La2MnO4 (P42/ncm)

The starting structure is that of Pr2NiO4 (P42/ncm), with Ni replaced by Mn, and Pr replaced by La.

Method
VASP relaxed the atoms and the lattice in PBE+U, with PBE PAW potentials (O, Mn_pv, La), a 520 eV cutoff, Gaussian smearing of 0.05 eV, U = 3.9 eV on Mn d and 4×4×2 k-points along the computed cell's own vectors. r2SCAN was run once at that geometry, with no U, from the same starting spins. The spins are collinear and spin–orbit coupling is left out, so no moment has an orbital part. An atom's moment is the part within a sphere round it, so the atoms' moments needn't add up to the cell's. In a test, such moments on V to Ni lay typically 0.2 to 0.4 μB from measured ordered moments. In a test, a search of spin orders like the one below ended with antiparallel spins for three in four known antiferromagnets, and with parallel ones for seven in eight ferromagnets.

Computing times, on virtual CPUs of a shared Intel Xeon server
Method | k-points | Work | Runs | Total CPU time
PBE+U (VASP) | 4×4×2 | 1 cell of 28 atoms, relaxed | 6 | 8.7 h
r2SCAN (VASP) | 4×4×2 | 1 cell of 28 atoms, fixed geometry | 1 | 3.4 h
A total includes any relaxation, mostly from another method's geometry, and further runs for band edges, spin states, other properties or references, whose cells and meshes can differ.

The PBE+U formation energy is against the pure elements, each relaxed by the same method but with no U on Mn. It includes the fitted corrections of Wang et al. (2021) that the Materials Project uses: −0.687 eV for each O and −1.668 eV for each Mn. In a test on known compounds, such values lay typically 0.05 eV per atom from measured enthalpies, and over 0.18 in one case of ten. It doesn't show whether the crystal is stable against other compounds.

Structure
The crystal is tetragonal (P42/ncm). Its 28-atom cell in fractional coordinates:
a, b, c = 5.833, 5.833, 12.368 Å; α, β, γ = 90°, 90°, 90°
O 0.5 0 0.7122
O 0.5 0 0.2122
O 0 0.5 0.2878
O 0 0.5 0.7878
O 0 0 0.75
O 0.5 0.5 0.25
O 0.5 0.5 0.75
O 0 0 0.25
O 0.3174 0.8174 0.9356
O 0.6826 0.8174 0.4356
O 0.3174 0.1826 0.4356
O 0.8174 0.6826 0.0644
O 0.1826 0.3174 0.0644
O 0.6826 0.1826 0.9356
O 0.8174 0.3174 0.5644
O 0.1826 0.6826 0.5644
Mn 0.25 0.75 0.75
Mn 0.75 0.75 0.25
Mn 0.25 0.25 0.25
Mn 0.75 0.25 0.75
La 0.232 0.732 0.1111
La 0.768 0.732 0.6111
La 0.232 0.268 0.6111
La 0.732 0.768 0.8889
La 0.268 0.232 0.8889
La 0.768 0.268 0.1111
La 0.732 0.232 0.3889
La 0.268 0.768 0.3889

Spin moments in μB, in the same order of atoms:
PBE+U: 0.00 0.00 0.00 0.00 0.00 0.00 0.00 0.00 0.02 0.02 −0.02 0.02 −0.02 −0.02 −0.02 0.02 4.51 4.51 −4.51 −4.51 0.01 0.01 −0.01 0.01 −0.01 −0.01 −0.01 0.01
r2SCAN: 0.00 0.00 0.00 0.00 0.00 0.00 0.00 0.00 0.03 0.03 −0.03 0.03 −0.03 −0.03 −0.03 0.03 4.39 4.39 −4.39 −4.39 0.01 0.01 −0.01 0.01 −0.01 −0.01 −0.01 0.01

Results
Net spin moment of the 28-atom cell: PBE+U gives 0.00 μB, r2SCAN gives 0.00 μB
Formation energy: PBE+U gives −3.237 eV/atom
Volume: PBE+U gives 15.03 Å³ per atom

In PBE+U the state given has antiparallel spins that cancel, and a gap at the computed k-points. Its spins started with sizes of 5 μB on Mn. The crystal was first relaxed from a start with parallel spins, and two other patterns of signs were then tried at that geometry. The lower lay 46 meV per atom of Mn below the first state, so it was relaxed in its turn and is the one given. The first had parallel spins, with a net moment of 19.95 μB for this cell. An order that wasn't tried may lie lower. The relaxation kept the symmetry of the atoms and their starting spins. Any distortions of under 0.02 Å were then averaged out.